Tetragonal BaMgAu2Ga from first principles

The starting structure is a calculated one from the Alexandria database (agm005021830).

The geometry is from r2SCAN (our DFT code, 500 eV cutoff) under symmetry constraints. Values from the hybrid HSE06 (our DFT code) follow a separate relaxation.

Computing times, on virtual CPUs of a shared AMD EPYC server
Method | k-points | One run
r2SCAN (our DFT code) | 9×9×9 | 80 s on 1 CPU
MS-PBEl (VASP) | 9×9×9 | not given
r2SCAN+D3(BJ)-ATM+SOC (our DFT code) | 9×9×9 | 1.7 min on 2 CPUs
HSE06 (our DFT code) | 7×7×7 | 94 s on 4 CPUs
HSE12 (our DFT code) | 7×7×7 | 88 s on 4 CPUs
One run is the wall time to compute the 5-atom cell from scratch, at fixed geometry with those k-points, plus any analysis of its bands, orbitals and charges, which differs between methods.

The plasma energy is the unscreened one, from the bands' slopes on the Fermi surface, which was sampled on a fine grid of its own, and not on the k-mesh. It is not the plasmon's energy, which is shifted by transitions between bands. Among metals that have been measured, Drude fits to optical data mostly come within 10% of such values for simple and noble metals. They are up to about 40% lower for transition metals and their compounds, and lower still for strongly correlated ones. The mean over directions is a root mean square, and can be far from the value in any one direction: here the values in the basal plane and along c differ by a factor of up to 1.6. Spin-orbit coupling can matter with Au: in tests on metals with 5d elements, it lowered the plasma energy by 5% typically and 17% at most. The resistivity is only the part that phonons cause in a perfect, ordered crystal, by the Boltzmann equation with harmonic phonons and no thermal expansion. In tests, half of 74 compounds measured 1.1 to 2 times r2SCAN's value, or 1.2 to 2.1 times PBEsol's, in part from their defects. A quarter measured more, carbides often several times as much, and a few about a third less than was computed. Spin-orbit coupling is left out, and can matter with Au: in tests with Ta, W, Re, Ir and Pt, leaving it out put the resistivity 4 to 36% low. The mean over directions is the inverse of the mean conductivity, and is near a polycrystal's value. HSE06 tends to make a metal's bands too wide and its moments too large, so a GGA is often nearer to measurement.

Formation energy (eV/atom): r2SCAN gives −0.644, HSE06 gives −0.587
Volume per atom (Å³): r2SCAN gives 24.00, HSE06 gives 24.34
Resistivity from phonons at 300 K (mean over directions), in μΩ cm: r2SCAN gives 29.3
Drude plasma energy (mean over directions), in eV: r2SCAN gives 4.61

It has no band gap in r2SCAN. It has none in HSE06 or HSE12 either.

At 0 K, r2SCAN finds no imaginary vibration in a supercell of 135 atoms.

Tetragonal, I-4m2 (No. 119), with a = 4.470 Å, c = 12.013 Å
Mg 2c (0, 1/2, 1/4)
Ga 2d (1/2, 0, 1/4)
Ba 2a (0, 0, 0)
Au 4e (0, 0, 0.3759)